Sn4GeSi3 (Pmm2)

The starting structure is that of Si (Fd-3m), with 1/2 of the Si replaced by Sn and 1/8 of the Si replaced by Ge in one ordered arrangement.

Structure relaxed by PBE in the program GPAW. Relaxed separately: the machine-learned potential SevenNet-l3i5+D3(BJ).

Computing times, on virtual CPUs of a shared server
Method | k-points | One run
PBE (GPAW) | 6×6×2 | 80 s on 4 CPUs
SCAN (VASP) | 6×6×2 | not given
PBE0 (VASP) | 3×3×1 | not given
SevenNet-l3i5+D3(BJ) | n/a | under 1 s on 1 CPU
One run is the wall time to compute the 8-atom cell from scratch, at fixed geometry with those k-points, plus any analysis of its bands, orbitals and charges, which differs between methods.

The hardness isn't simulated, but is estimated as 0.151 times the shear modulus, by Teter's empirical rule. In tests on known covalent crystals, that was typically within 20% of the measured hardness, and at times 50% off. It leaves out the hardening of real samples by alloying, dopants and other defects.

The crystal is orthorhombic (Pmm2). Its primitive cell in fractional coordinates:
a, b, c = 4.327, 4.272, 12.238 Å; α, β, γ = 90°, 90°, 90°
Si 0.5 0 0.3902
Si 0.5 0.5 0.4924
Si 0.5 0.5 0.9978
Ge 0 0 0.7451
Sn 0 0 0.2681
Sn 0 0.5 0.6153
Sn 0.5 0 0.8723
Sn 0 0.5 0.1189

Method | Formation energy (eV/atom) | Bulk modulus (GPa) | Vickers hardness estimate (GPa) | Shear modulus (GPa)
PBE | 0.128 | 51 | 4.6 | 31
SevenNet-l3i5+D3(BJ) | 0.105 | 62 | 3.4 | 22

At 0 K, PBE finds no imaginary vibration at the zone centre. In PBE it is unstable against its elements.